Relaxed structures: Ga2O3

In Ga2O3, one Ga atom in 16 was replaced by P, As or Se. All runs used one cell of 40 atoms, in which the atoms and the lattice relaxed.

P substituting for Ga in Ga2O3 (R-3c), 1 in 16, relaxed in HSE06:
{"group": "R3", "cell": {"a": 9.949, "c": 13.7}, "sites": [["Ga", "3a", 0, 0, 0.1466], ["Ga", "3a", 0, 0, 0.3543], ["Ga", "3a", 0, 0, 0.8444], ["Ga", "9b", 0.0006, 0.503, 0.1457], ["Ga", "9b", 0.0009, 0.4999, 0.642], ["Ga", "9b", 0.0023, 0.5033, 0.85], ["Ga", "9b", 0.164, 0.8283, 0.6942], ["O", "9b", 0.0004, 0.1536, 0.2482], ["O", "9b", 0.0091, 0.6568, 0.2563], ["O", "9b", 0.0092, 0.1578, 0.571], ["O", "9b", 0.0124, 0.3365, 0.0826], ["O", "9b", 0.0128, 0.8397, 0.769], ["O", "9b", 0.0198, 0.8384, 0.0843], ["O", "9b", 0.1646, 0.4754, 0.5879], ["O", "9b", 0.1664, 0.6829, 0.08], ["P", "3a", 0, 0, 0.6211]]}

P substituting for Ga in Ga2O3 (R-3c), 1 in 16, relaxed in PBEsol:
{"group": "R3", "cell": {"a": 9.989, "c": 13.676}, "sites": [["Ga", "3a", 0, 0, 0.1458], ["Ga", "3a", 0, 0, 0.3545], ["Ga", "3a", 0, 0, 0.8472], ["Ga", "9b", 0.0004, 0.503, 0.1451], ["Ga", "9b", 0.0009, 0.5, 0.6419], ["Ga", "9b", 0.0019, 0.5027, 0.8507], ["Ga", "9b", 0.1641, 0.8291, 0.6936], ["O", "9b", 0.0005, 0.153, 0.2483], ["O", "9b", 0.0081, 0.6559, 0.2555], ["O", "9b", 0.0104, 0.1604, 0.5736], ["O", "9b", 0.0113, 0.8413, 0.7667], ["O", "9b", 0.0132, 0.3364, 0.0822], ["O", "9b", 0.0196, 0.8377, 0.0838], ["O", "9b", 0.1654, 0.4766, 0.5871], ["O", "9b", 0.1668, 0.6833, 0.0806], ["P", "3a", 0, 0, 0.6251]]}

P substituting for Ga in Ga2O3 (R-3c), 1 in 16, relaxed in r2SCAN:
{"group": "R3", "cell": {"a": 9.956, "c": 13.699}, "sites": [["Ga", "3a", 0, 0, 0.1463], ["Ga", "3a", 0, 0, 0.3541], ["Ga", "3a", 0, 0, 0.8455], ["Ga", "9b", 0.0005, 0.5029, 0.1456], ["Ga", "9b", 0.001, 0.5001, 0.6421], ["Ga", "9b", 0.0024, 0.5032, 0.85], ["Ga", "9b", 0.1639, 0.8286, 0.694], ["O", "9b", 0.0003, 0.1535, 0.2481], ["O", "9b", 0.0093, 0.6569, 0.2562], ["O", "9b", 0.0095, 0.1589, 0.5717], ["O", "9b", 0.0125, 0.3366, 0.0824], ["O", "9b", 0.0129, 0.8401, 0.7689], ["O", "9b", 0.0196, 0.8382, 0.0841], ["O", "9b", 0.1649, 0.4759, 0.5877], ["O", "9b", 0.1665, 0.6829, 0.0801], ["P", "3a", 0, 0, 0.6217]]}

P substituting for Ga in Ga2O3 (R-3c), 1 in 16, relaxed in r2SCAN+D3(BJ):
{"group": "R3", "cell": {"a": 9.934, "c": 13.651}, "sites": [["Ga", "3a", 0, 0, 0.146], ["Ga", "3a", 0, 0, 0.354], ["Ga", "3a", 0, 0, 0.8459], ["Ga", "9b", 0.0005, 0.5031, 0.1455], ["Ga", "9b", 0.0011, 0.5004, 0.642], ["Ga", "9b", 0.0023, 0.5029, 0.85], ["Ga", "9b", 0.1641, 0.829, 0.6937], ["O", "9b", 0.0001, 0.1534, 0.2481], ["O", "9b", 0.0095, 0.6571, 0.2562], ["O", "9b", 0.0097, 0.1592, 0.5722], ["O", "9b", 0.0127, 0.3368, 0.0823], ["O", "9b", 0.0131, 0.8403, 0.7689], ["O", "9b", 0.0195, 0.8381, 0.0838], ["O", "9b", 0.1651, 0.4761, 0.5876], ["O", "9b", 0.1667, 0.6829, 0.0803], ["P", "3a", 0, 0, 0.6225]]}

As substituting for Ga in Ga2O3 (R-3c), 1 in 16, relaxed in HSE06:
{"group": "R3", "cell": {"a": 10.021, "c": 13.524}, "sites": [["As", "3a", 0, 0, 0.6424], ["Ga", "3a", 0, 0, 0.1458], ["Ga", "3a", 0, 0, 0.3558], ["Ga", "3a", 0, 0, 0.8569], ["Ga", "9b", 0.0004, 0.4986, 0.1441], ["Ga", "9b", 0.0038, 0.503, 0.8538], ["Ga", "9b", 0.1662, 0.3339, 0.9772], ["Ga", "9b", 0.1679, 0.8301, 0.6886], ["O", "9b", 0.0015, 0.3484, 0.7479], ["O", "9b", 0.0015, 0.6531, 0.2521], ["O", "9b", 0.003, 0.8446, 0.7542], ["O", "9b", 0.0158, 0.1933, 0.5795], ["O", "9b", 0.0162, 0.835, 0.0842], ["O", "9b", 0.1512, 0.0009, 0.25], ["O", "9b", 0.1673, 0.6819, 0.084], ["O", "9b", 0.1682, 0.4877, 0.5842]]}

As substituting for Ga in Ga2O3 (R-3c), 1 in 16, relaxed in PBEsol:
{"group": "R3", "cell": {"a": 10.06, "c": 13.527}, "sites": [["As", "3a", 0, 0, 0.6428], ["Ga", "3a", 0, 0, 0.1454], ["Ga", "3a", 0, 0, 0.3561], ["Ga", "3a", 0, 0, 0.8576], ["Ga", "9b", 0.0003, 0.4986, 0.1438], ["Ga", "9b", 0.0037, 0.5028, 0.8542], ["Ga", "9b", 0.1665, 0.334, 0.9769], ["Ga", "9b", 0.1683, 0.8305, 0.6888], ["O", "9b", 0.0013, 0.349, 0.7481], ["O", "9b", 0.0014, 0.6524, 0.2517], ["O", "9b", 0.0031, 0.8455, 0.7539], ["O", "9b", 0.0162, 0.1943, 0.58], ["O", "9b", 0.0165, 0.8349, 0.084], ["O", "9b", 0.1507, 0.0009, 0.25], ["O", "9b", 0.1671, 0.6822, 0.084], ["O", "9b", 0.168, 0.4874, 0.584]]}

As substituting for Ga in Ga2O3 (R-3c), 1 in 16, relaxed in r2SCAN:
{"group": "R3", "cell": {"a": 10.029, "c": 13.526}, "sites": [["As", "3a", 0, 0, 0.641], ["Ga", "3a", 0, 0, 0.1457], ["Ga", "3a", 0, 0, 0.3558], ["Ga", "3a", 0, 0, 0.8564], ["Ga", "9b", 0.0002, 0.4986, 0.144], ["Ga", "9b", 0.004, 0.5032, 0.8537], ["Ga", "9b", 0.1662, 0.3338, 0.9771], ["Ga", "9b", 0.1679, 0.8302, 0.6887], ["O", "9b", 0.0014, 0.3484, 0.748], ["O", "9b", 0.0018, 0.6532, 0.2522], ["O", "9b", 0.0035, 0.8444, 0.7547], ["O", "9b", 0.0156, 0.1937, 0.5795], ["O", "9b", 0.0163, 0.8351, 0.0842], ["O", "9b", 0.1512, 0.001, 0.25], ["O", "9b", 0.1673, 0.6819, 0.0841], ["O", "9b", 0.1683, 0.4877, 0.5842]]}

As substituting for Ga in Ga2O3 (R-3c), 1 in 16, relaxed in r2SCAN+D3(BJ):
{"group": "R3", "cell": {"a": 10.006, "c": 13.487}, "sites": [["As", "3a", 0, 0, 0.6407], ["Ga", "3a", 0, 0, 0.1457], ["Ga", "3a", 0, 0, 0.3557], ["Ga", "3a", 0, 0, 0.8562], ["Ga", "9b", 0.0001, 0.4987, 0.144], ["Ga", "9b", 0.004, 0.5032, 0.8537], ["Ga", "9b", 0.1662, 0.3337, 0.9771], ["Ga", "9b", 0.1679, 0.8303, 0.6888], ["O", "9b", 0.0013, 0.3483, 0.748], ["O", "9b", 0.0019, 0.6533, 0.2522], ["O", "9b", 0.0038, 0.8444, 0.7549], ["O", "9b", 0.0156, 0.1934, 0.5796], ["O", "9b", 0.0163, 0.8352, 0.0841], ["O", "9b", 0.1513, 0.001, 0.2499], ["O", "9b", 0.1674, 0.6819, 0.0841], ["O", "9b", 0.1683, 0.4876, 0.5843]]}

Se substituting for Ga in Ga2O3 (R-3c), 1 in 16, spin-polarized, relaxed in HSE06:
{"group": "R3", "cell": {"a": 10.038, "c": 13.506}, "sites": [["Ga", "3a", 0, 0, 0.1462], ["Ga", "3a", 0, 0, 0.3572], ["Ga", "3a", 0, 0, 0.8455], ["Ga", "9b", 0.0026, 0.4997, 0.6424], ["Ga", "9b", 0.0077, 0.5066, 0.8525], ["Ga", "9b", 0.1658, 0.8298, 0.6917], ["Ga", "9b", 0.1677, 0.337, 0.477], ["O", "9b", 0.0013, 0.3495, 0.7495], ["O", "9b", 0.0036, 0.6552, 0.2543], ["O", "9b", 0.0055, 0.8419, 0.7575], ["O", "9b", 0.0132, 0.1942, 0.5829], ["O", "9b", 0.0169, 0.8365, 0.0845], ["O", "9b", 0.1516, 0.0019, 0.2508], ["O", "9b", 0.1674, 0.681, 0.0867], ["O", "9b", 0.1693, 0.4859, 0.5842], ["Se", "3a", 0, 0, 0.6088]]}

Se substituting for Ga in Ga2O3 (R-3c), 1 in 16, spin-polarized, relaxed in PBEsol:
{"group": "R3", "cell": {"a": 10.082, "c": 13.475}, "sites": [["Ga", "3a", 0, 0, 0.146], ["Ga", "3a", 0, 0, 0.3582], ["Ga", "3a", 0, 0, 0.8462], ["Ga", "9b", 0.0024, 0.4998, 0.6423], ["Ga", "9b", 0.0073, 0.5061, 0.8535], ["Ga", "9b", 0.1666, 0.8303, 0.6918], ["Ga", "9b", 0.1675, 0.3367, 0.4768], ["O", "9b", 0.0015, 0.3506, 0.7499], ["O", "9b", 0.0026, 0.6539, 0.2534], ["O", "9b", 0.0041, 0.8428, 0.7551], ["O", "9b", 0.0141, 0.1978, 0.5843], ["O", "9b", 0.0169, 0.8362, 0.0843], ["O", "9b", 0.151, 0.0018, 0.2512], ["O", "9b", 0.1672, 0.6815, 0.0868], ["O", "9b", 0.1697, 0.4868, 0.5836], ["Se", "3a", 0, 0, 0.6109]]}

Se substituting for Ga in Ga2O3 (R-3c), 1 in 16, spin-polarized, relaxed in r2SCAN:
{"group": "R3", "cell": {"a": 10.049, "c": 13.5}, "sites": [["Ga", "3a", 0, 0, 0.1461], ["Ga", "3a", 0, 0, 0.3573], ["Ga", "3a", 0, 0, 0.8458], ["Ga", "9b", 0.0025, 0.4998, 0.6425], ["Ga", "9b", 0.0077, 0.5066, 0.8527], ["Ga", "9b", 0.1661, 0.8301, 0.6916], ["Ga", "9b", 0.1675, 0.337, 0.4769], ["O", "9b", 0.0014, 0.3498, 0.7496], ["O", "9b", 0.0035, 0.655, 0.254], ["O", "9b", 0.0053, 0.8421, 0.757], ["O", "9b", 0.0135, 0.1966, 0.5834], ["O", "9b", 0.0167, 0.8363, 0.0844], ["O", "9b", 0.1515, 0.0019, 0.2509], ["O", "9b", 0.1674, 0.681, 0.0868], ["O", "9b", 0.1696, 0.4866, 0.5841], ["Se", "3a", 0, 0, 0.6089]]}

Se substituting for Ga in Ga2O3 (R-3c), 1 in 16, spin-polarized, relaxed in r2SCAN+D3(BJ):
{"group": "R3", "cell": {"a": 10.027, "c": 13.454}, "sites": [["Ga", "3a", 0, 0, 0.146], ["Ga", "3a", 0, 0, 0.3573], ["Ga", "3a", 0, 0, 0.8459], ["Ga", "9b", 0.0025, 0.5, 0.6425], ["Ga", "9b", 0.0077, 0.5064, 0.8528], ["Ga", "9b", 0.1664, 0.8303, 0.6916], ["Ga", "9b", 0.1676, 0.3369, 0.477], ["O", "9b", 0.0013, 0.3499, 0.7497], ["O", "9b", 0.0036, 0.655, 0.2539], ["O", "9b", 0.0053, 0.8422, 0.7568], ["O", "9b", 0.0135, 0.1969, 0.5836], ["O", "9b", 0.0166, 0.8363, 0.0843], ["O", "9b", 0.1516, 0.0021, 0.2509], ["O", "9b", 0.1674, 0.681, 0.0868], ["O", "9b", 0.1697, 0.4867, 0.5841], ["Se", "3a", 0, 0, 0.6091]]}
